Relaxed structures: MgGeO3

Biaxial strain was applied to MgGeO3 in the (001) plane. Positive strain is tensile. The atoms and the rest of the lattice relaxed, so that the only stress is the imposed one.

MgGeO3 (Cmcm), relaxed in LAK (VASP):
{"group": "Cmcm", "cell": {"a": 2.83, "b": 9.399, "c": 6.985}, "sites": [["Ge", "4a", 0, 0, 0], ["Mg", "4c", 0, 0.2604, 0.75], ["O", "4c", 0, 0.0852, 0.25], ["O", "8f", 0, 0.3688, 0.0606]]}

MgGeO3 (Cmcm), -1% biaxial strain in the (001) plane, relaxed in r2SCAN (VASP):
{"group": "Cmcm", "cell": {"a": 2.782, "b": 9.242, "c": 6.961}, "sites": [["Ge", "4a", 0, 0, 0], ["Mg", "4c", 0, 0.2581, 0.75], ["O", "4c", 0, 0.0838, 0.25], ["O", "8f", 0, 0.3679, 0.0612]]}

MgGeO3 (Cmcm), -1% biaxial strain in the (001) plane, relaxed in PBEsol (GPAW):
{"group": "Cmcm", "cell": {"a": 2.795, "b": 9.286, "c": 6.985}, "sites": [["Ge", "4a", 0, 0, 0], ["Mg", "4c", 0, 0.2585, 0.75], ["O", "4c", 0, 0.0837, 0.25], ["O", "8f", 0, 0.3671, 0.0603]]}

MgGeO3 (Cmcm), -1% biaxial strain in the (001) plane, relaxed in LAK (VASP):
{"group": "Cmcm", "cell": {"a": 2.801, "b": 9.306, "c": 7.014}, "sites": [["Ge", "4a", 0, 0, 0], ["Mg", "4c", 0, 0.2587, 0.75], ["O", "4c", 0, 0.0853, 0.25], ["O", "8f", 0, 0.368, 0.0616]]}

MgGeO3 (Cmcm), -0.5% biaxial strain in the (001) plane, relaxed in r2SCAN (VASP):
{"group": "Cmcm", "cell": {"a": 2.796, "b": 9.288, "c": 6.946}, "sites": [["Ge", "4a", 0, 0, 0], ["Mg", "4c", 0, 0.2588, 0.75], ["O", "4c", 0, 0.0838, 0.25], ["O", "8f", 0, 0.3683, 0.0608]]}

MgGeO3 (Cmcm), -0.5% biaxial strain in the (001) plane, relaxed in PBEsol (GPAW):
{"group": "Cmcm", "cell": {"a": 2.809, "b": 9.333, "c": 6.97}, "sites": [["Ge", "4a", 0, 0, 0], ["Mg", "4c", 0, 0.2592, 0.75], ["O", "4c", 0, 0.0837, 0.25], ["O", "8f", 0, 0.3675, 0.0599]]}

MgGeO3 (Cmcm), -0.5% biaxial strain in the (001) plane, relaxed in LAK (VASP):
{"group": "Cmcm", "cell": {"a": 2.815, "b": 9.353, "c": 6.999}, "sites": [["Ge", "4a", 0, 0, 0], ["Mg", "4c", 0, 0.2596, 0.75], ["O", "4c", 0, 0.0852, 0.25], ["O", "8f", 0, 0.3684, 0.0611]]}

MgGeO3 (Cmcm), +0.5% biaxial strain in the (001) plane, relaxed in r2SCAN (VASP):
{"group": "Cmcm", "cell": {"a": 2.824, "b": 9.382, "c": 6.917}, "sites": [["Ge", "4a", 0, 0, 0], ["Mg", "4c", 0, 0.2604, 0.75], ["O", "4c", 0, 0.0836, 0.25], ["O", "8f", 0, 0.369, 0.0599]]}

MgGeO3 (Cmcm), +0.5% biaxial strain in the (001) plane, relaxed in PBEsol (GPAW):
{"group": "Cmcm", "cell": {"a": 2.837, "b": 9.427, "c": 6.941}, "sites": [["Ge", "4a", 0, 0, 0], ["Mg", "4c", 0, 0.2607, 0.75], ["O", "4c", 0, 0.0837, 0.25], ["O", "8f", 0, 0.3683, 0.0591]]}

MgGeO3 (Cmcm), +0.5% biaxial strain in the (001) plane, relaxed in LAK (VASP):
{"group": "Cmcm", "cell": {"a": 2.844, "b": 9.447, "c": 6.971}, "sites": [["Ge", "4a", 0, 0, 0], ["Mg", "4c", 0, 0.2613, 0.75], ["O", "4c", 0, 0.0851, 0.25], ["O", "8f", 0, 0.3692, 0.0601]]}

MgGeO3 (Cmcm), +1% biaxial strain in the (001) plane, relaxed in r2SCAN (VASP):
{"group": "Cmcm", "cell": {"a": 2.838, "b": 9.429, "c": 6.903}, "sites": [["Ge", "4a", 0, 0, 0], ["Mg", "4c", 0, 0.2613, 0.75], ["O", "4c", 0, 0.0835, 0.25], ["O", "8f", 0, 0.3694, 0.0595]]}

MgGeO3 (Cmcm), +1% biaxial strain in the (001) plane, relaxed in PBEsol (GPAW):
{"group": "Cmcm", "cell": {"a": 2.852, "b": 9.474, "c": 6.927}, "sites": [["Ge", "4a", 0, 0, 0], ["Mg", "4c", 0, 0.2615, 0.75], ["O", "4c", 0, 0.0837, 0.25], ["O", "8f", 0, 0.3688, 0.0587]]}

MgGeO3 (Cmcm), +1% biaxial strain in the (001) plane, relaxed in LAK (VASP):
{"group": "Cmcm", "cell": {"a": 2.858, "b": 9.494, "c": 6.957}, "sites": [["Ge", "4a", 0, 0, 0], ["Mg", "4c", 0, 0.2623, 0.75], ["O", "4c", 0, 0.0849, 0.25], ["O", "8f", 0, 0.3696, 0.0596]]}

MgGeO3 (Cmcm), +1% biaxial strain in the (001) plane, other dimensions held, relaxed in r2SCAN (VASP):
{"group": "Cmcm", "cell": {"a": 2.838, "b": 9.429, "c": 6.931}, "sites": [["Ge", "4a", 0, 0, 0], ["Mg", "4c", 0, 0.2614, 0.75], ["O", "4c", 0, 0.0835, 0.25], ["O", "8f", 0, 0.3695, 0.0595]]}

MgGeO3 (Cmcm), +1% biaxial strain in the (001) plane, other dimensions held, relaxed in PBEsol (GPAW):
{"group": "Cmcm", "cell": {"a": 2.852, "b": 9.474, "c": 6.955}, "sites": [["Ge", "4a", 0, 0, 0], ["Mg", "4c", 0, 0.2616, 0.75], ["O", "4c", 0, 0.0836, 0.25], ["O", "8f", 0, 0.3688, 0.0587]]}

MgGeO3 (Cmcm), +1% biaxial strain in the (001) plane, other dimensions held, relaxed in LAK (VASP):
{"group": "Cmcm", "cell": {"a": 2.858, "b": 9.494, "c": 6.985}, "sites": [["Ge", "4a", 0, 0, 0], ["Mg", "4c", 0, 0.2624, 0.75], ["O", "4c", 0, 0.0849, 0.25], ["O", "8f", 0, 0.3697, 0.0596]]}
